Relaxed structures: CdNi3O4

In CdNi3O4, every Ni atom was replaced by Mg, Co, Cu or Sn. Each began in the structure of CdNi3O4, and the atoms and the lattice relaxed within its symmetry.

CdSn3O4 (Pm-3m), held on the lattice of CdNi3O4, relaxed in PBEsol (VASP):
{"group": "Pm-3m", "cell": {"a": 4.331}, "sites": [["Cd", "1a", 0, 0, 0], ["O", "1b", 0.5, 0.5, 0.5], ["O", "3d", 0, 0, 0.5], ["Sn", "3c", 0, 0.5, 0.5]]}
